Relaxed structures from a DFT study of S on O's site in SnO2 (P42/mnm)

They can include metastable forms and reference structures, such as a clean host or a free molecule. Learned potentials proposed many of the starting structures, and made any amorphous part.

A periodic cell (O47SSn24, charge +6), relaxed in HSE06:
72
Lattice="9.5187 0 0 0 9.5187 0 0 0 9.6027" pbc="T T T"
O 8.67 1.044 1.22
O 0.941 3.787 1.545
O 8.623 5.71 1.517
O 3.794 0.918 1.582
O 5.648 3.844 1.576
O 3.825 5.568 1.6
Sn 6.997 7.081 1.62
O 1.077 8.629 1.63
O 5.619 8.593 1.592
Sn 6.904 2.344 1.687
Sn 2.524 2.483 1.724
Sn 2.588 7.115 1.688
O 1.423 1.474 3.127
O 8.07 3.234 3.102
O 1.474 6.185 3.145
O 8.092 8.114 3.092
O 6.247 1.366 3.245
Sn 4.816 4.755 3.247
Sn 9.502 4.757 3.182
O 6.249 6.204 3.233
Sn 0.098 9.447 3.234
Sn 4.741 9.489 3.229
O 3.352 3.315 3.286
O 3.344 8.023 3.264
O 3.789 0.901 4.79
O 8.682 0.895 4.791
Sn 2.33 2.353 4.791
Sn 7.229 2.362 4.789
O 0.868 3.804 4.79
O 5.769 3.806 4.791
O 3.869 5.657 4.79
O 8.614 5.701 4.79
Sn 2.373 7.027 4.79
Sn 7.207 7.203 4.79
O 0.973 8.534 4.793
O 5.724 8.593 4.79
O 6.247 1.365 6.333
O 3.352 3.316 6.295
Sn 4.815 4.756 6.334
O 6.249 6.204 6.347
O 3.343 8.022 6.318
Sn 9.501 4.756 6.397
O 1.475 6.183 6.436
Sn 0.096 9.45 6.353
Sn 4.741 9.487 6.351
O 1.424 1.475 6.455
O 8.067 3.236 6.475
O 8.091 8.113 6.489
Sn 6.902 2.344 7.89
Sn 2.526 2.483 7.857
Sn 2.585 7.115 7.895
O 3.797 0.919 7.998
O 0.94 3.785 8.036
O 5.647 3.844 8.004
O 3.824 5.569 7.981
Sn 6.999 7.081 7.96
O 1.073 8.629 7.955
O 5.619 8.593 7.989
O 8.621 5.707 8.062
O 8.67 1.051 8.346
O 6.18 1.509 9.591
S 9.251 1.72 9.587
O 8.32 3.023 9.591
O 3.223 3.21 9.592
Sn 4.729 4.739 9.592
Sn 0.1 4.797 9.591
O 6.158 6.172 9.591
O 1.365 6.422 9.593
O 3.313 8.004 9.592
Sn 0.208 8.095 9.595
O 7.84 8.073 9.591
Sn 4.729 9.505 9.591

A periodic cell (O47SSn24, charge +5, net moment 1 μB), relaxed in HSE06:
72
Lattice="9.5187 0 0 0 9.5187 0 0 0 9.6027" pbc="T T T"
O 8.729 1.099 1.273
O 8.772 5.955 1.438
O 3.814 1.006 1.59
Sn 7.033 2.501 1.603
O 0.906 3.789 1.594
O 5.548 3.819 1.597
O 3.904 5.688 1.616
Sn 6.973 7.168 1.619
O 0.965 8.492 1.592
O 5.58 8.63 1.605
Sn 2.525 2.538 1.737
Sn 2.612 7.193 1.677
O 1.464 1.452 3.123
O 8.071 3.41 3.127
O 8.045 8.175 3.116
Sn 4.794 0.087 3.227
O 6.347 1.456 3.181
Sn 0.04 4.854 3.196
O 1.57 6.205 3.175
O 6.307 6.207 3.226
Sn 0.099 9.445 3.21
O 3.296 3.404 3.305
Sn 4.824 4.788 3.251
O 3.342 8.152 3.258
O 3.865 1.025 4.797
O 8.729 0.952 4.796
Sn 2.307 2.382 4.795
Sn 7.267 2.422 4.796
O 0.862 3.837 4.797
O 5.751 3.82 4.797
O 3.949 5.759 4.796
O 8.683 5.817 4.796
Sn 2.439 7.121 4.797
Sn 7.201 7.246 4.798
O 0.952 8.542 4.797
O 5.729 8.661 4.796
O 3.295 3.403 6.287
Sn 4.823 4.788 6.343
O 3.341 8.152 6.335
Sn 4.795 0.086 6.366
O 6.349 1.454 6.412
Sn 0.039 4.854 6.397
O 1.571 6.203 6.418
O 6.307 6.206 6.367
Sn 0.099 9.446 6.385
O 1.463 1.454 6.469
O 8.071 3.409 6.465
O 8.046 8.175 6.478
Sn 2.526 2.537 7.858
Sn 2.611 7.192 7.916
O 3.816 1.007 8.002
Sn 7.033 2.501 7.99
O 0.907 3.788 7.999
O 5.548 3.818 7.996
O 3.905 5.688 7.977
Sn 6.973 7.168 7.974
O 0.963 8.49 8.001
O 5.58 8.629 7.989
O 8.771 5.952 8.153
O 8.732 1.1 8.319
Sn 4.755 0.085 9.597
S 0.042 1.087 9.598
O 6.228 1.509 9.598
O 3.163 3.3 9.599
O 7.961 3.411 9.598
Sn 0.027 4.632 9.598
Sn 4.736 4.785 9.598
O 1.541 6.243 9.597
O 6.205 6.183 9.598
Sn 0.112 7.632 9.599
O 3.324 8.113 9.598
O 7.798 8.194 9.598

A periodic cell (O47SSn24, charge +4), relaxed in HSE06:
72
Lattice="9.5187 0 0 0 9.5187 0 0 0 9.6027" pbc="T T T"
O 8.69 1.074 1.328
O 3.771 0.968 1.588
Sn 7.077 2.479 1.601
O 5.619 3.845 1.611
O 0.943 3.86 1.561
O 3.855 5.615 1.587
O 8.648 5.794 1.572
Sn 7.035 7.135 1.622
O 5.626 8.627 1.585
Sn 2.497 2.546 1.72
Sn 2.595 7.132 1.692
O 1.067 8.53 1.765
O 1.435 1.512 3.137
O 8.062 8.169 3.126
Sn 4.793 0.06 3.213
O 6.305 1.461 3.176
O 8.087 3.347 3.162
Sn 0.016 4.823 3.198
Sn 4.821 4.79 3.245
O 1.555 6.189 3.192
O 6.251 6.249 3.233
Sn 0.066 9.507 3.228
O 3.335 3.367 3.288
O 3.406 8.071 3.255
O 3.837 0.975 4.797
O 8.679 0.955 4.796
Sn 2.336 2.392 4.797
Sn 7.216 2.412 4.797
O 0.891 3.847 4.796
O 5.749 3.838 4.797
O 3.905 5.713 4.797
O 8.651 5.79 4.796
Sn 2.422 7.125 4.796
Sn 7.195 7.242 4.797
O 0.976 8.601 4.796
O 5.753 8.685 4.796
O 3.335 3.368 6.305
Sn 4.822 4.79 6.348
O 3.406 8.071 6.338
Sn 4.794 0.059 6.381
O 6.308 1.459 6.418
O 8.087 3.346 6.431
Sn 0.016 4.822 6.395
O 1.555 6.188 6.401
O 6.252 6.249 6.361
Sn 0.067 9.507 6.364
O 1.433 1.513 6.456
O 8.063 8.169 6.468
O 1.066 8.53 7.827
Sn 2.498 2.546 7.873
Sn 2.595 7.132 7.901
O 3.772 0.969 8.004
Sn 7.078 2.478 7.993
O 5.619 3.845 7.983
O 0.944 3.86 8.033
O 3.856 5.616 8.006
O 8.648 5.793 8.021
Sn 7.035 7.135 7.972
O 5.626 8.626 8.008
O 8.692 1.075 8.266
Sn 4.751 0.068 9.597
S 0.053 1.14 9.599
O 6.2 1.527 9.598
O 3.23 3.257 9.598
O 8.001 3.386 9.598
Sn 4.783 4.747 9.598
Sn 9.488 4.764 9.598
O 6.189 6.204 9.598
O 1.351 6.439 9.597
O 3.277 8.094 9.598
O 7.91 8.068 9.598
Sn 0.304 8.204 9.597

A periodic cell (O47SSn24, charge +3, net moment 1 μB), relaxed in HSE06:
72
Lattice="9.5187 0 0 0 9.5187 0 0 0 9.6027" pbc="T T T"
O 8.081 3.253 0.003
O 1.482 6.217 0.016
O 8.031 7.943 0.009
S 1.281 0.26 0.254
O 1.121 8.783 1.515
O 3.885 0.941 1.567
O 0.934 3.775 1.59
O 5.607 3.844 1.564
O 3.838 5.622 1.613
O 8.593 5.625 1.585
Sn 7.109 7.042 1.625
Sn 2.463 7.075 1.6
O 5.742 8.604 1.596
Sn 2.469 2.432 1.687
Sn 7.095 2.545 1.686
O 8.46 1.007 1.808
O 8.14 8.041 3.143
Sn 4.796 0.003 3.205
O 1.47 1.448 3.184
O 6.164 1.54 3.214
O 3.335 3.31 3.241
O 8.046 3.376 3.248
Sn 0.026 4.779 3.207
Sn 4.776 4.777 3.233
O 6.231 6.22 3.23
O 1.437 6.286 3.164
O 3.338 8.062 3.171
Sn 9.483 0.052 3.272
O 3.83 0.892 4.798
Sn 2.382 2.351 4.788
Sn 7.121 2.399 4.812
O 0.946 3.832 4.79
O 5.691 3.881 4.804
O 3.829 5.723 4.775
O 8.65 5.727 4.795
Sn 2.398 7.179 4.789
Sn 7.208 7.175 4.797
O 0.951 8.641 4.789
O 5.754 8.631 4.795
O 8.6 0.95 4.851
O 3.358 3.351 6.298
Sn 4.79 -0.001 6.393
O 1.52 1.466 6.443
O 6.162 1.535 6.407
O 8.031 3.405 6.357
Sn 0.035 4.775 6.381
Sn 4.764 4.835 6.356
O 1.469 6.234 6.386
O 6.23 6.23 6.37
O 3.338 8.062 6.407
O 8.106 8.054 6.44
Sn 0.048 9.515 6.411
O 8.537 1.083 7.814
Sn 2.543 2.506 7.863
Sn 7.096 2.558 7.918
O 3.858 0.946 8.043
O 0.948 3.767 8.012
O 5.585 3.844 8.013
O 3.793 5.647 7.983
O 8.613 5.63 8.009
Sn 2.378 7.136 7.985
Sn 7.131 7.051 7.968
O 0.927 8.584 8.007
O 5.745 8.615 8.005
Sn 8.377 0.311 9.581
O 6.477 1.294 9.594
O 3.231 3.234 9.597
Sn 0.039 4.749 9.601
Sn 4.71 4.799 9.587
O 6.196 6.188 9.589
O 3.367 7.993 9.6
Sn 4.778 9.466 9.6

A periodic cell (O47SSn24, charge +2), relaxed in HSE06:
72
Lattice="9.5187 0 0 0 9.5187 0 0 0 9.6027" pbc="T T T"
O 8.655 0.981 1.571
O 4.087 1.112 1.625
Sn 7.16 2.445 1.61
O 0.941 3.788 1.568
O 5.61 3.829 1.595
O 8.669 5.714 1.586
O 3.845 5.791 1.575
Sn 7.09 7.067 1.618
O 0.714 8.412 1.631
O 5.571 8.509 1.553
Sn 2.53 2.471 1.695
Sn 2.266 7.109 1.683
Sn 4.797 0.007 3.193
Sn 9.503 0.011 3.191
O 1.542 1.417 3.164
O 6.311 1.416 3.189
O 8.041 3.349 3.195
Sn 0.003 4.742 3.204
Sn 4.768 4.805 3.209
O 6.252 6.18 3.212
O 3.217 8.147 3.152
O 7.97 8.121 3.171
O 3.285 3.403 3.269
O 1.497 6.14 3.25
O 3.891 0.957 4.79
O 8.661 0.98 4.79
Sn 2.363 2.344 4.791
Sn 7.139 2.388 4.791
O 0.874 3.764 4.79
O 5.668 3.834 4.79
O 8.629 5.713 4.79
O 3.897 5.79 4.79
Sn 2.391 7.185 4.789
Sn 7.167 7.16 4.79
O 5.626 8.544 4.79
O 0.872 8.571 4.79
O 3.285 3.403 6.312
O 1.496 6.141 6.328
Sn 4.797 0.006 6.386
Sn 9.503 0.011 6.389
O 1.542 1.416 6.418
O 6.311 1.416 6.393
O 8.041 3.349 6.387
Sn 0.003 4.741 6.376
Sn 4.768 4.804 6.37
O 6.252 6.18 6.368
O 3.217 8.147 6.427
O 7.97 8.121 6.409
Sn 2.53 2.471 7.886
Sn 2.266 7.108 7.894
O 0.713 8.411 7.949
O 8.654 0.981 8.009
O 4.086 1.11 7.955
Sn 7.159 2.445 7.972
O 0.94 3.787 8.012
O 5.609 3.829 7.986
O 8.669 5.713 7.993
O 3.845 5.789 8.005
Sn 7.09 7.067 7.963
O 5.572 8.51 8.028
Sn 4.936 0.128 9.592
S 1.946 0.682 9.59
O 6.4 1.448 9.592
O 3.244 3.352 9.592
O 8.043 3.374 9.592
Sn 0.023 4.757 9.591
Sn 4.737 4.791 9.592
O 6.247 6.129 9.592
O 1.56 6.261 9.591
O 7.837 8.034 9.592
O 2.884 8.835 9.592
Sn 9.23 9.358 9.591

A periodic cell (O47SSn24, charge +1, net moment 1 μB), relaxed in HSE06:
72
Lattice="9.5187 0 0 0 9.5187 0 0 0 9.6027" pbc="T T T"
S 1.647 1.128 0.003
O 8.062 3.305 -0.001
O 3.303 3.375 -0.001
Sn 9.516 4.763 -0.001
O 1.48 6.196 -0.001
O 7.881 7.947 -0.001
Sn 9.237 9.29 -0.001
O 8.58 0.901 1.583
O 3.926 1.004 1.609
Sn 7.133 2.388 1.606
O 0.938 3.833 1.598
O 5.65 3.822 1.613
O 3.851 5.705 1.612
O 8.598 5.676 1.602
Sn 2.361 7.135 1.608
Sn 7.076 7.067 1.638
O 0.797 8.48 1.605
O 5.642 8.551 1.601
Sn 2.523 2.546 1.721
Sn 0.005 0.002 3.193
O 6.243 1.441 3.206
O 1.497 1.458 3.178
O 8.067 3.302 3.192
Sn -0.001 4.762 3.208
Sn 4.789 4.794 3.224
O 1.482 6.187 3.211
O 6.239 6.2 3.24
O 3.257 8.107 3.186
O 8.028 8.079 3.181
Sn 4.767 9.517 3.204
O 3.326 3.371 3.308
O 3.85 0.935 4.8
O 8.633 0.938 4.8
Sn 2.34 2.332 4.801
Sn 7.152 2.38 4.801
O 0.899 3.806 4.801
O 5.707 3.847 4.801
O 3.882 5.748 4.8
O 8.613 5.699 4.802
Sn 2.38 7.151 4.801
Sn 7.176 7.176 4.8
O 0.904 8.592 4.801
O 5.662 8.576 4.799
O 3.324 3.373 6.293
Sn 0.005 0.001 6.409
O 6.249 1.438 6.393
O 1.499 1.455 6.425
O 8.068 3.302 6.409
Sn 0.002 4.759 6.394
Sn 4.787 4.795 6.376
O 1.483 6.185 6.39
O 6.238 6.2 6.361
O 3.257 8.106 6.414
O 8.026 8.082 6.42
Sn 4.77 9.516 6.394
Sn 2.529 2.54 7.881
O 8.584 0.904 8.019
O 3.936 1.008 7.986
Sn 7.133 2.389 7.994
O 0.939 3.828 8.006
O 5.649 3.821 7.987
O 3.852 5.706 7.989
O 8.599 5.675 7.999
Sn 2.361 7.136 7.992
Sn 7.077 7.066 7.963
O 0.794 8.477 7.996
O 5.643 8.549 7.999
Sn 4.795 0.002 9.6
O 6.266 1.428 9.602
Sn 4.764 4.778 9.602
O 6.207 6.16 9.602
O 3.211 8.171 9.601

A periodic cell (O47SSn24), relaxed in HSE06:
72
Lattice="9.5187 0 0 0 9.5187 0 0 0 9.6027" pbc="T T T"
Sn 4.748 0.024 -0.001
S 1.72 1.071 -0.001
O 8.063 3.299 -0.001
Sn 9.509 4.765 -0.001
O 6.206 6.181 -0.001
O 3.31 8.049 -0.001
O 8.534 0.889 1.617
O 3.991 1.04 1.646
Sn 7.121 2.387 1.608
O 5.661 3.838 1.611
O 0.931 3.866 1.609
O 3.841 5.7 1.621
O 8.584 5.686 1.601
Sn 2.358 7.142 1.605
Sn 7.085 7.098 1.629
O 0.783 8.467 1.623
O 5.655 8.57 1.599
Sn 2.474 2.507 1.685
Sn 4.779 0.009 3.206
O 1.478 1.453 3.195
O 6.251 1.454 3.227
O 8.065 3.316 3.191
Sn -0.001 4.774 3.205
Sn 4.771 4.783 3.217
O 1.481 6.197 3.218
O 6.222 6.205 3.227
O 3.266 8.109 3.186
O 8.021 8.073 3.199
Sn 9.516 9.515 3.195
O 3.302 3.36 3.278
O 3.848 0.935 4.8
O 8.626 0.935 4.8
Sn 2.342 2.341 4.8
Sn 7.164 2.394 4.8
O 0.896 3.818 4.801
O 5.696 3.851 4.801
O 3.87 5.738 4.8
O 8.6 5.697 4.8
Sn 2.386 7.162 4.8
Sn 7.152 7.159 4.8
O 0.902 8.587 4.8
O 5.659 8.577 4.801
O 3.302 3.359 6.323
Sn 4.779 0.008 6.395
O 1.478 1.453 6.405
O 6.249 1.456 6.374
O 8.065 3.316 6.409
Sn -0.001 4.774 6.396
Sn 4.771 4.783 6.384
O 1.48 6.198 6.383
O 6.222 6.205 6.374
O 3.267 8.108 6.414
O 8.021 8.072 6.402
Sn 9.517 9.515 6.405
Sn 2.473 2.506 7.916
O 8.534 0.888 7.983
O 3.987 1.036 7.954
Sn 7.121 2.387 7.993
O 5.662 3.838 7.99
O 0.93 3.866 7.992
O 3.841 5.7 7.979
O 8.584 5.685 7.999
Sn 2.358 7.142 7.996
Sn 7.084 7.097 7.972
O 0.785 8.469 7.979
O 5.655 8.57 8.003
O 6.255 1.437 9.601
O 3.309 3.393 9.601
Sn 4.755 4.792 9.602
O 1.466 6.202 9.601
O 7.925 7.978 9.601
Sn 9.267 9.374 9.602

A periodic cell (O47SSn24, charge +6), relaxed in DD-RSH-CAM:
72
Lattice="9.5187 0 0 0 9.5187 0 0 0 9.6027" pbc="T T T"
O 8.65 1.064 1.209
O 0.95 3.797 1.546
O 8.627 5.698 1.525
O 3.802 0.922 1.581
O 5.635 3.846 1.578
O 3.835 5.578 1.597
Sn 7 7.079 1.62
O 5.625 8.598 1.59
Sn 6.895 2.353 1.69
Sn 2.53 2.488 1.734
Sn 2.589 7.11 1.692
O 1.056 8.601 1.65
O 1.431 1.464 3.13
O 8.059 3.236 3.108
O 8.091 8.107 3.099
O 6.235 1.378 3.247
Sn 4.813 4.758 3.248
Sn 9.509 4.755 3.185
O 1.488 6.181 3.152
O 6.246 6.208 3.23
Sn 0.102 9.439 3.247
Sn 4.744 9.487 3.23
O 3.351 3.319 3.29
O 3.348 8.023 3.261
O 3.793 0.895 4.791
O 8.68 0.891 4.791
Sn 2.339 2.352 4.79
Sn 7.221 2.364 4.789
O 0.869 3.798 4.79
O 5.765 3.814 4.79
O 3.877 5.661 4.79
O 8.615 5.695 4.79
Sn 2.384 7.03 4.791
Sn 7.202 7.194 4.79
O 0.982 8.532 4.794
O 5.724 8.592 4.79
O 6.235 1.377 6.332
O 3.352 3.319 6.29
Sn 4.812 4.759 6.332
O 3.348 8.022 6.322
Sn 0.099 9.442 6.34
Sn 9.508 4.755 6.395
O 1.488 6.179 6.43
O 6.246 6.208 6.351
Sn 4.745 9.486 6.351
O 1.431 1.466 6.451
O 8.057 3.238 6.47
O 8.09 8.106 6.482
Sn 2.531 2.488 7.846
Sn 6.893 2.353 7.887
Sn 2.587 7.11 7.89
O 1.054 8.601 7.935
O 3.804 0.922 7.999
O 0.95 3.796 8.034
O 5.634 3.847 8.002
O 3.835 5.578 7.983
Sn 7.001 7.079 7.961
O 5.625 8.598 7.991
O 8.626 5.696 8.055
O 8.65 1.071 8.358
O 6.174 1.526 9.591
S 9.222 1.728 9.587
O 8.329 3.026 9.59
O 3.216 3.206 9.591
Sn 4.73 4.746 9.591
Sn 0.104 4.802 9.591
O 6.158 6.172 9.592
O 1.367 6.425 9.592
O 3.297 8.012 9.592
O 7.86 8.025 9.592
Sn 0.224 8.092 9.595
Sn 4.73 9.505 9.592

A periodic cell (O47SSn24, charge +5, net moment 1 μB), relaxed in DD-RSH-CAM:
72
Lattice="9.5187 0 0 0 9.5187 0 0 0 9.6027" pbc="T T T"
O 8.701 1.098 1.259
O 8.77 5.944 1.44
O 3.814 1 1.59
Sn 7.024 2.509 1.603
O 0.918 3.803 1.592
O 5.566 3.848 1.596
O 3.896 5.678 1.614
Sn 6.973 7.171 1.62
O 0.958 8.467 1.61
O 5.598 8.65 1.605
Sn 2.529 2.537 1.743
Sn 2.613 7.184 1.684
O 1.462 1.454 3.128
O 8.079 3.4 3.127
O 8.054 8.165 3.121
Sn 4.795 0.088 3.227
O 6.328 1.48 3.185
Sn 4.823 4.791 3.25
Sn 0.046 4.85 3.2
O 1.57 6.207 3.183
O 6.289 6.228 3.226
Sn 0.106 9.44 3.221
O 3.311 3.392 3.306
O 3.356 8.139 3.257
O 8.721 0.941 4.796
O 3.855 1.007 4.797
Sn 2.32 2.382 4.797
Sn 7.261 2.427 4.797
O 0.876 3.84 4.796
O 5.761 3.845 4.797
O 3.943 5.745 4.796
O 8.673 5.802 4.797
Sn 2.45 7.117 4.797
Sn 7.198 7.244 4.796
O 0.971 8.547 4.797
O 5.736 8.675 4.797
O 3.312 3.392 6.286
Sn 4.823 4.792 6.343
O 3.357 8.139 6.337
Sn 4.796 0.087 6.366
O 6.329 1.479 6.409
Sn 0.046 4.85 6.394
O 1.571 6.205 6.41
O 6.29 6.228 6.367
Sn 0.105 9.44 6.374
O 1.461 1.455 6.466
O 8.08 3.399 6.466
O 8.054 8.165 6.472
Sn 2.53 2.537 7.848
Sn 2.612 7.184 7.909
O 3.815 1 8.003
Sn 7.024 2.508 7.991
O 0.919 3.802 8.002
O 5.566 3.848 7.997
O 3.896 5.678 7.979
Sn 6.974 7.17 7.973
O 0.957 8.465 7.983
O 5.598 8.65 7.988
O 8.77 5.941 8.151
O 8.704 1.099 8.333
Sn 4.752 0.083 9.598
S 0 1.081 9.598
O 6.204 1.533 9.598
O 3.172 3.279 9.597
O 7.971 3.396 9.598
Sn 0.018 4.636 9.598
Sn 4.737 4.793 9.598
O 6.184 6.205 9.598
O 1.543 6.254 9.598
Sn 0.116 7.633 9.599
O 3.324 8.103 9.598
O 7.799 8.166 9.598

A periodic cell (O47SSn24, charge +4), relaxed in DD-RSH-CAM:
72
Lattice="9.5187 0 0 0 9.5187 0 0 0 9.6027" pbc="T T T"
O 8.679 1.086 1.313
O 3.781 0.972 1.587
Sn 7.068 2.487 1.6
O 0.949 3.867 1.56
O 5.619 3.86 1.609
O 3.86 5.623 1.587
O 8.64 5.772 1.582
Sn 7.035 7.129 1.621
O 5.635 8.635 1.586
Sn 2.501 2.547 1.727
Sn 2.592 7.13 1.699
O 1.056 8.516 1.776
O 1.442 1.506 3.143
O 8.066 8.16 3.128
Sn 4.796 0.062 3.214
O 6.296 1.476 3.177
O 8.086 3.34 3.164
Sn 0.019 4.818 3.2
Sn 4.822 4.791 3.246
O 1.557 6.191 3.198
O 6.247 6.257 3.233
Sn 0.074 9.499 3.239
O 3.338 3.369 3.288
O 3.405 8.074 3.254
O 8.677 0.948 4.796
O 3.841 0.972 4.797
Sn 2.347 2.395 4.796
Sn 7.21 2.416 4.797
O 0.895 3.845 4.797
O 5.751 3.852 4.797
O 3.911 5.713 4.796
O 8.646 5.777 4.796
Sn 2.432 7.122 4.796
Sn 7.196 7.238 4.796
O 0.985 8.599 4.796
O 5.752 8.685 4.797
O 3.339 3.369 6.304
Sn 4.822 4.792 6.347
O 3.405 8.073 6.339
Sn 4.796 0.061 6.379
O 1.441 1.507 6.45
O 6.298 1.474 6.417
O 8.086 3.339 6.43
Sn 0.02 4.818 6.393
O 1.558 6.191 6.395
O 6.247 6.257 6.36
Sn 0.074 9.499 6.354
O 8.066 8.16 6.464
O 1.055 8.516 7.817
Sn 2.502 2.547 7.866
Sn 2.592 7.13 7.894
O 3.782 0.972 8.005
Sn 7.069 2.487 7.994
O 0.949 3.867 8.034
O 5.619 3.859 7.984
O 3.861 5.623 8.005
O 8.639 5.771 8.011
Sn 7.035 7.129 7.971
O 5.635 8.635 8.007
O 8.681 1.088 8.281
Sn 4.754 0.067 9.598
S 0.03 1.134 9.599
O 6.191 1.539 9.598
O 3.225 3.253 9.597
O 7.999 3.385 9.599
Sn 4.78 4.757 9.598
Sn 9.48 4.765 9.598
O 6.178 6.211 9.598
O 1.348 6.449 9.598
O 7.924 8.015 9.598
O 3.27 8.092 9.598
Sn 0.311 8.207 9.598

A periodic cell (O47SSn24, charge +3, net moment 1 μB), relaxed in DD-RSH-CAM:
72
Lattice="9.5187 0 0 0 9.5187 0 0 0 9.6027" pbc="T T T"
O 8.077 3.254 0.005
Sn 0.04 4.754 -0.001
O 1.489 6.218 0.014
O 7.987 7.953 0.007
S 1.258 0.234 0.263
O 1.126 8.781 1.535
O 3.884 0.939 1.567
O 0.937 3.782 1.588
O 5.61 3.847 1.567
O 3.846 5.62 1.609
O 8.604 5.635 1.588
Sn 7.103 7.041 1.625
Sn 2.468 7.071 1.601
O 5.73 8.603 1.599
Sn 2.47 2.435 1.696
Sn 7.095 2.546 1.695
O 8.444 1.002 1.821
O 8.129 8.044 3.146
Sn 4.795 0.006 3.207
O 1.467 1.457 3.188
O 6.165 1.544 3.219
O 3.336 3.313 3.242
O 8.049 3.378 3.249
Sn 0.03 4.782 3.21
Sn 4.775 4.78 3.233
O 6.235 6.218 3.229
O 1.454 6.277 3.168
O 3.339 8.059 3.172
Sn 9.482 0.054 3.276
O 3.831 0.895 4.798
O 8.6 0.955 4.848
Sn 2.384 2.358 4.788
Sn 7.12 2.407 4.812
O 0.946 3.837 4.79
O 5.692 3.887 4.802
O 3.839 5.723 4.777
O 8.651 5.728 4.795
Sn 2.402 7.179 4.789
Sn 7.203 7.177 4.797
O 0.946 8.64 4.789
O 5.745 8.63 4.795
O 3.361 3.351 6.297
Sn 0.038 0.005 6.401
Sn 4.79 0.002 6.391
O 1.514 1.475 6.437
O 6.168 1.537 6.403
O 8.04 3.399 6.358
Sn 0.039 4.779 6.379
Sn 4.767 4.83 6.354
O 1.482 6.231 6.384
O 6.234 6.227 6.37
O 3.342 8.057 6.405
O 8.097 8.055 6.437
O 8.524 1.065 7.814
Sn 2.542 2.509 7.855
Sn 7.101 2.555 7.913
O 3.862 0.948 8.04
O 0.952 3.781 8.013
O 5.595 3.847 8.013
O 3.808 5.642 7.984
O 8.618 5.635 8.007
Sn 2.394 7.123 7.983
Sn 7.124 7.053 7.967
O 0.941 8.566 7.964
O 5.73 8.612 8.002
Sn 8.355 0.317 9.593
O 6.482 1.298 9.597
O 3.228 3.224 9.597
Sn 4.722 4.793 9.587
O 6.201 6.179 9.589
O 3.365 7.99 9.6
Sn 4.776 9.461 9.6

A periodic cell (O47SSn24, charge +2), relaxed in DD-RSH-CAM:
72
Lattice="9.5187 0 0 0 9.5187 0 0 0 9.6027" pbc="T T T"
O 8.623 0.943 1.575
O 4.071 1.098 1.636
Sn 7.16 2.438 1.609
O 0.956 3.811 1.564
O 5.631 3.849 1.595
O 8.651 5.693 1.588
O 3.829 5.766 1.574
Sn 7.09 7.073 1.618
O 0.739 8.429 1.643
O 5.6 8.544 1.552
Sn 2.531 2.475 1.706
Sn 2.259 7.091 1.699
Sn 4.799 0.012 3.197
Sn 9.499 0.007 3.197
O 1.52 1.437 3.17
O 6.293 1.442 3.191
O 8.059 3.325 3.189
Sn 0.001 4.736 3.206
Sn 4.771 4.802 3.211
O 6.232 6.203 3.209
O 3.241 8.118 3.153
O 7.991 8.09 3.174
O 3.307 3.388 3.274
O 1.473 6.152 3.262
O 3.875 0.937 4.791
O 8.639 0.958 4.79
Sn 2.362 2.345 4.79
Sn 7.139 2.388 4.79
O 0.887 3.781 4.79
O 5.69 3.857 4.79
O 8.605 5.684 4.79
O 3.885 5.769 4.79
Sn 2.394 7.181 4.79
Sn 7.168 7.158 4.79
O 0.894 8.589 4.79
O 5.648 8.566 4.791
O 3.306 3.389 6.304
O 1.473 6.152 6.318
Sn 4.799 0.011 6.385
Sn 9.5 0.006 6.384
O 1.521 1.437 6.41
O 6.293 1.442 6.388
O 8.059 3.325 6.39
Sn 0.001 4.736 6.374
Sn 4.771 4.802 6.37
O 6.231 6.203 6.371
O 3.241 8.117 6.427
O 7.991 8.09 6.406
O 4.07 1.098 7.944
Sn 2.532 2.475 7.872
Sn 2.259 7.09 7.882
O 0.739 8.428 7.938
O 8.624 0.943 8.005
Sn 7.161 2.438 7.971
O 0.956 3.811 8.016
O 5.632 3.849 7.985
O 8.651 5.693 7.992
O 3.829 5.766 8.006
Sn 7.09 7.073 7.962
O 5.601 8.543 8.029
Sn 4.926 0.143 9.591
S 1.938 0.707 9.593
O 6.365 1.489 9.591
O 3.259 3.332 9.591
O 8.069 3.346 9.591
Sn 0.018 4.759 9.591
Sn 4.737 4.784 9.591
O 6.219 6.158 9.591
O 1.55 6.291 9.592
O 7.875 7.995 9.592
O 2.871 8.892 9.593
Sn 9.241 9.352 9.591

A periodic cell (O47SSn24), relaxed in DD-RSH-CAM:
72
Lattice="9.5187 0 0 0 9.5187 0 0 0 9.6027" pbc="T T T"
Sn 4.75 0.022 -0.001
S 1.686 1.111 -0.001
O 8.066 3.293 -0.001
O 6.202 6.186 -0.001
O 7.927 7.97 -0.001
O 3.3 8.055 -0.001
O 8.525 0.873 1.617
O 3.977 1.017 1.648
Sn 7.122 2.385 1.608
O 5.666 3.843 1.613
O 0.937 3.88 1.611
O 3.842 5.694 1.62
O 8.582 5.679 1.602
Sn 2.36 7.14 1.605
Sn 7.084 7.096 1.629
O 0.794 8.48 1.627
O 5.658 8.573 1.598
Sn 2.48 2.512 1.696
Sn 4.78 0.008 3.207
O 1.474 1.463 3.202
O 6.247 1.462 3.225
O 8.067 3.309 3.192
Sn -0.001 4.774 3.206
Sn 4.774 4.785 3.217
O 1.477 6.206 3.217
O 6.221 6.21 3.226
O 3.274 8.095 3.189
O 8.024 8.061 3.198
Sn 9.514 9.513 3.199
O 3.311 3.355 3.279
O 3.849 0.931 4.8
O 8.62 0.927 4.8
Sn 2.345 2.346 4.8
Sn 7.161 2.392 4.801
O 0.901 3.83 4.801
O 5.698 3.858 4.8
O 3.868 5.729 4.8
O 8.598 5.692 4.8
Sn 2.384 7.158 4.8
Sn 7.154 7.16 4.801
O 0.905 8.593 4.801
O 5.666 8.585 4.801
O 3.311 3.355 6.322
Sn 4.779 0.008 6.394
O 1.473 1.463 6.398
O 6.246 1.463 6.376
O 8.067 3.309 6.409
Sn -0.001 4.775 6.394
Sn 4.774 4.785 6.384
O 1.476 6.207 6.383
O 6.221 6.21 6.374
O 3.274 8.095 6.412
O 8.024 8.061 6.403
Sn 9.514 9.513 6.402
Sn 2.479 2.513 7.904
O 8.525 0.873 7.983
O 3.974 1.016 7.953
Sn 7.122 2.385 7.993
O 5.666 3.843 7.988
O 0.937 3.88 7.99
O 3.842 5.695 7.981
O 8.582 5.679 7.998
Sn 2.36 7.14 7.995
Sn 7.084 7.095 7.972
O 0.795 8.481 7.974
O 5.658 8.573 8.003
O 6.246 1.448 9.602
O 3.317 3.384 9.602
Sn 4.758 4.787 9.602
Sn 9.51 4.767 9.602
O 1.462 6.212 9.602
Sn 9.267 9.36 9.602
